Relaxed structures: KTeOF3

In KTeOF3, one Te atom in 4 was replaced by V, Sb or Bi. All runs used one cell of 24 atoms, in which the atoms and the lattice relaxed.

KTeOF3 (P21), relaxed in r2SCAN:
{"group": "P2_1", "cell": {"a": 6.015, "b": 4.715, "c": 7.858, "beta": 90.38}, "sites": [["F", "2a", 0.0243, 0.8748, 0.6497], ["F", "2a", 0.0885, 0.2965, 0.8467], ["F", "2a", 0.396, 0.125, 0.0472], ["K", "2a", 0.2664, 0.9603, 0.3645], ["O", "2a", 0.455, 0.0294, 0.6913], ["Te", "2a", 0.2472, 0.9373, 0.8443]]}

KTeOF3 (P21), relaxed in HSE06:
{"group": "P2_1", "cell": {"a": 6.116, "b": 4.857, "c": 7.911, "beta": 90.57}, "sites": [["F", "2a", 0.1066, 0.6335, 0.9565], ["F", "2a", 0.4182, 0.7755, 0.1554], ["F", "2a", 0.4584, 0.3556, 0.3495], ["K", "2a", 0.232, 0.4699, 0.6364], ["O", "2a", 0.0464, 0.5456, 0.307], ["Te", "2a", 0.2464, 0.4432, 0.1567]]}

V substituting for Te in KTeOF3 (P21), 1 in 4, spin-polarized, relaxed in PBEsol:
24
Lattice="-5.5744 5.1758 -1.1376 5.6567 5.2919 1.2145 0.9815 -5.2854 -7.5757" pbc="T T T"
F 1.29 -0.614 -7.006
F -1.458 1.038 -6.947
F 1.387 4.365 -6.889
Te -0.213 2.569 -6.785
Te -0.473 -2.231 -6.611
F -1.568 3.402 -5.586
F 4.141 1.415 -5.368
O 0.664 1.956 -5.352
O 0.537 -2.645 -5.171
K 2.086 -0.058 -4.532
K 1.809 5.516 -4.459
F 3.746 3.808 -4.144
K -1.012 2.216 -3.021
O 0.419 4.401 -2.271
O 0.491 -0.135 -2.236
F 2.921 1.062 -2.048
F -2.966 3.868 -1.953
Te -4.06 5.48 -1.954
F 2.41 6.223 -1.982
K 4.607 3.105 -1.762
V 1.16 5.164 -1.069
F 0.152 6.825 -0.791
F 2.585 4.126 -0.483
F -0.27 1.951 -0.386

V substituting for Te in KTeOF3 (P21), 1 in 4, spin-polarized, relaxed in HSE06:
24
Lattice="-5.6946 5.1462 -1.1828 5.7909 5.267 1.2273 0.982 -5.2325 -7.6718" pbc="T T T"
F 1.448 -0.667 -7.101
F -1.425 1.091 -7.05
F 1.576 4.424 -7.098
Te -0.24 2.603 -6.874
Te -0.507 -2.206 -6.672
F -1.629 3.355 -5.697
O 0.653 2.021 -5.46
F 4.147 1.514 -5.437
O 0.497 -2.696 -5.275
K 2.117 -0.019 -4.604
K 1.873 5.447 -4.54
F 3.905 3.828 -4.145
K -1.115 2.175 -3.036
O 0.546 -0.119 -2.253
O 0.435 4.356 -2.269
F 3 0.998 -2.137
Te -4.112 5.489 -2.055
F -3.017 3.921 -2.007
F 2.299 6.315 -2.026
K 4.777 3.034 -1.774
V 1.175 5.132 -1.097
F 0.036 6.728 -0.727
F 2.694 4.164 -0.637
F -0.445 1.899 -0.346

Sb substituting for Te in KTeOF3 (P21), 1 in 4, spin-polarized, relaxed in PBEsol:
24
Lattice="-5.8855 4.7796 -1.1048 5.9165 4.825 1.1401 1.1626 -4.8268 -7.704" pbc="T T T"
F 1.524 4.283 -7.105
F 1.674 -0.634 -6.998
F -1.315 0.951 -7.007
Te -0.449 -2.183 -6.836
Te -0.397 2.679 -6.803
F 4.452 1.014 -6.131
F -2.04 3.104 -5.671
O 0.488 -2.837 -5.448
O 0.513 2.281 -5.301
K 2.228 0.414 -4.575
K 2.199 4.954 -4.552
F 3.858 2.916 -4.426
F -2.642 5.324 -3.197
K -1.134 2.794 -3.12
O 0.543 4.623 -2.416
O 0.669 -0.309 -2.309
Te -4.296 5.064 -1.986
F 3.142 5.633 -1.968
K 5.069 2.424 -1.923
F -3.328 3.408 -1.565
Sb 1.547 4.95 -0.9
F 2.622 3.293 -0.72
F -0.402 1.91 -0.636
F -0.186 6.592 -0.411

Sb substituting for Te in KTeOF3 (P21), 1 in 4, spin-polarized, relaxed in r2SCAN:
24
Lattice="-5.9421 4.6898 -1.0519 5.9463 4.7004 1.0833 1.2648 -4.7193 -7.7478" pbc="T T T"
F 1.686 4.158 -7.222
F 1.991 -0.557 -7.085
F -1.37 0.933 -6.948
Te -0.409 -2.067 -6.845
Te -0.447 2.642 -6.798
F 4.571 1.003 -6.196
F -2.06 2.98 -5.577
O 0.55 -2.673 -5.463
O 0.539 2.263 -5.347
K 2.289 0.396 -4.615
K 2.231 4.859 -4.631
F 3.914 2.81 -4.505
F -2.617 5.119 -3.171
K -1.039 2.687 -3.094
O 0.603 4.62 -2.423
O 0.688 -0.198 -2.332
K 5.101 2.396 -1.967
Te -4.269 4.939 -1.956
F 3.322 5.346 -2.046
F -3.418 3.209 -1.657
Sb 1.688 4.866 -0.957
F 2.632 3.16 -0.832
F -0.457 1.929 -0.544
F -0.491 6.426 -0.369

Sb substituting for Te in KTeOF3 (P21), 1 in 4, spin-polarized, relaxed in HSE06:
24
Lattice="-6.0116 4.8683 -1.0965 6.0438 4.9148 1.1302 1.2182 -4.9149 -7.8034" pbc="T T T"
F 1.709 4.29 -7.302
F 1.965 -0.647 -7.159
F -1.436 1.077 -6.972
Te -0.445 -2.217 -6.872
Te -0.427 2.716 -6.845
F 4.529 1.159 -6.174
F -1.987 3.226 -5.647
O 0.498 -2.903 -5.526
O 0.535 2.314 -5.394
K 2.273 0.38 -4.664
K 2.204 4.97 -4.675
F 4.033 3.011 -4.465
F -2.753 5.443 -3.249
K -1.1 2.793 -3.127
O 0.587 4.704 -2.43
O 0.716 -0.336 -2.336
Te -4.363 5.122 -2.032
F 3.189 5.761 -2.041
K 5.203 2.419 -1.939
F -3.347 3.529 -1.652
Sb 1.653 5.026 -0.975
F 2.749 3.43 -0.864
F -0.521 1.932 -0.545
F -0.441 6.634 -0.336

Sb substituting for Te in KTeOF3 (P21), 1 in 4, spin-polarized, relaxed in r2SCAN50:
24
Lattice="-5.9511 4.6574 -1.0431 5.9593 4.6729 1.0766 1.2643 -4.6906 -7.6919" pbc="T T T"
F 1.766 4.043 -7.249
F 2.101 -0.614 -7.064
Te -0.408 -2.061 -6.781
F -1.461 1.036 -6.813
Te -0.461 2.638 -6.74
F 4.517 1.105 -6.175
O 0.51 -2.756 -5.453
F -1.968 3.095 -5.514
O 0.524 2.263 -5.325
K 2.273 0.406 -4.592
K 2.154 4.71 -4.617
F 3.988 2.812 -4.457
F -2.672 5.131 -3.154
K -1.029 2.653 -3.072
O 0.605 4.543 -2.366
O 0.738 -0.246 -2.307
Te -4.261 4.906 -1.954
F 3.237 5.402 -2.048
K 5.169 2.311 -1.941
F -3.341 3.281 -1.643
Sb 1.705 4.824 -0.959
F 2.715 3.213 -0.876
F -0.53 1.864 -0.498
F -0.598 6.282 -0.283

Bi substituting for Te in KTeOF3 (P21), 1 in 4, spin-polarized, relaxed in PBEsol (doubtful):
24
Lattice="-5.8769 4.6857 -1.139 5.8611 4.6441 1.0414 1.2424 -4.5893 -7.749" pbc="T T T"
F 1.617 4.15 -7.426
F -1.366 0.967 -7.104
Te -0.41 2.678 -6.965
F 1.462 -0.463 -6.925
Te -0.307 -1.948 -6.839
F 4.577 0.97 -6.22
F -1.961 3.063 -5.696
O 0.617 2.254 -5.542
O 0.538 -2.597 -5.393
K 2.154 4.877 -4.77
K 2.352 0.476 -4.59
F 3.843 2.917 -4.587
K -0.962 2.426 -3.211
F -2.528 5.271 -3.228
O 0.71 0.022 -2.412
O 0.591 4.523 -2.434
F 3.172 5.125 -2.299
K 4.817 2.767 -2.077
Te -4.196 5.008 -2.06
F -3.379 3.195 -1.934
Bi 1.661 5.059 -0.686
F -0.505 6.328 -0.725
F -0.317 1.873 -0.556
F 2.531 3.11 -0.535

Bi substituting for Te in KTeOF3 (P21), 1 in 4, spin-polarized, relaxed in r2SCAN:
24
Lattice="-5.8495 4.7078 -1.1236 5.8495 4.6829 1.0162 1.2599 -4.609 -7.7569" pbc="T T T"
F 1.751 4.166 -7.488
F 1.52 -0.456 -7.004
F -1.336 1.007 -7.045
Te -0.409 2.709 -6.945
Te -0.319 -1.953 -6.834
F 4.581 1.01 -6.179
O 0.663 2.306 -5.564
F -1.929 3.055 -5.645
O 0.572 -2.55 -5.403
K 2.154 4.892 -4.807
K 2.341 0.445 -4.621
F 3.838 2.913 -4.585
F -2.474 5.286 -3.259
K -0.917 2.381 -3.197
O 0.734 0.041 -2.398
O 0.547 4.57 -2.447
F 3.163 5.163 -2.342
K 4.813 2.803 -2.088
Te -4.105 5.021 -2.062
F -3.298 3.231 -1.986
Bi 1.663 5.116 -0.718
F -0.556 6.383 -0.689
F 2.509 3.177 -0.616
F -0.388 1.86 -0.51

Bi substituting for Te in KTeOF3 (P21), 1 in 4, spin-polarized, relaxed in HSE06:
24
Lattice="-5.9569 4.8556 -1.1265 5.9675 4.8538 1.063 1.2535 -4.8016 -7.8236" pbc="T T T"
F 1.819 4.222 -7.535
F -1.41 1.122 -7.082
F 1.586 -0.577 -7.047
Te -0.382 2.742 -6.966
Te -0.334 -2.079 -6.886
F 4.555 1.172 -6.217
F -1.856 3.217 -5.665
O 0.662 2.272 -5.594
O 0.516 -2.752 -5.473
K 2.172 5.02 -4.825
K 2.367 0.392 -4.659
F 3.996 3.126 -4.598
K -0.939 2.326 -3.219
O 0.718 -0.022 -2.402
O 0.549 4.503 -2.361
F 3.137 5.379 -2.337
F 3.287 0.77 -2.181
K 4.874 2.91 -2.065
Te -4.228 5.17 -2.091
F -3.289 3.477 -2.035
Bi 1.668 5.219 -0.701
F -0.555 6.569 -0.615
F -0.432 1.853 -0.473
F 2.652 3.384 -0.527

Bi substituting for Te in KTeOF3 (P21), 1 in 4, spin-polarized, relaxed in r2SCAN50:
24
Lattice="-5.844 4.6858 -1.106 5.8604 4.6853 1.015 1.2523 -4.6102 -7.6976" pbc="T T T"
F 1.876 4.047 -7.488
F 1.608 -0.525 -7.009
F -1.373 1.087 -6.95
Te -0.395 2.695 -6.874
Te -0.342 -1.964 -6.774
F 4.536 1.096 -6.07
F -1.826 3.087 -5.556
O 0.672 2.25 -5.542
O 0.539 -2.54 -5.365
K 2.118 4.849 -4.773
K 2.295 0.365 -4.601
F 3.899 2.971 -4.55
K -0.876 2.251 -3.174
O 0.74 0.023 -2.352
O 0.53 4.435 -2.345
F 3.109 5.171 -2.345
F 3.276 0.709 -2.165
K 4.804 2.835 -2.066
F -3.184 3.333 -2.03
Te -4.084 5.006 -2.047
Bi 1.661 5.107 -0.715
F 2.571 3.265 -0.594
F -0.619 6.32 -0.609
F -0.455 1.759 -0.415
